Relaxed structures: IrNiGeSi

In IrNiGeSi, every Ir atom was replaced by Co or Pd. Each began in the structure of IrNiGeSi, and the atoms and the lattice relaxed within its symmetry.

IrNiGeSi (Pmn21), relaxed in r2SCAN:
{"group": "Pmn2_1", "cell": {"a": 3.505, "b": 5.303, "c": 5.986}, "sites": [["Ge", "2a", 0, 0.9319, 0.4149], ["Ir", "2a", 0, 0.741, 0.802], ["Ni", "2a", 0, 0.2535, 0.6964], ["Si", "2a", 0, 0.4397, 0.0867]]}

CoNiGeSi (Pmn21), relaxed in r2SCAN:
{"group": "Pmn2_1", "cell": {"a": 3.262, "b": 5.216, "c": 5.808}, "sites": [["Co", "2a", 0, 0.7447, 0.8039], ["Ge", "2a", 0, 0.9395, 0.4248], ["Ni", "2a", 0, 0.2652, 0.6928], ["Si", "2a", 0, 0.435, 0.0785]]}

PdNiGeSi (Pmn21), relaxed in r2SCAN:
{"group": "Pmn2_1", "cell": {"a": 3.45, "b": 5.475, "c": 5.969}, "sites": [["Ge", "2a", 0, 0.9233, 0.4163], ["Ni", "2a", 0, 0.2629, 0.6927], ["Pd", "2a", 0, 0.7466, 0.8118], ["Si", "2a", 0, 0.4375, 0.0792]]}

CoNiGeSi (Pmn21), held on the lattice of IrNiGeSi, relaxed in r2SCAN:
{"group": "Pmn2_1", "cell": {"a": 3.505, "b": 5.303, "c": 5.986}, "sites": [["Co", "2a", 0, 0.7412, 0.7957], ["Ge", "2a", 0, 0.9449, 0.4218], ["Ni", "2a", 0, 0.2621, 0.7009], ["Si", "2a", 0, 0.4398, 0.0816]]}

CoNiGeSi (Pmn21), held on the lattice of IrNiGeSi, relaxed in PBEsol:
{"group": "Pmn2_1", "cell": {"a": 3.502, "b": 5.286, "c": 5.945}, "sites": [["Co", "2a", 0, 0.7432, 0.7982], ["Ge", "2a", 0, 0.9458, 0.4189], ["Ni", "2a", 0, 0.264, 0.6987], ["Si", "2a", 0, 0.4405, 0.0841]]}
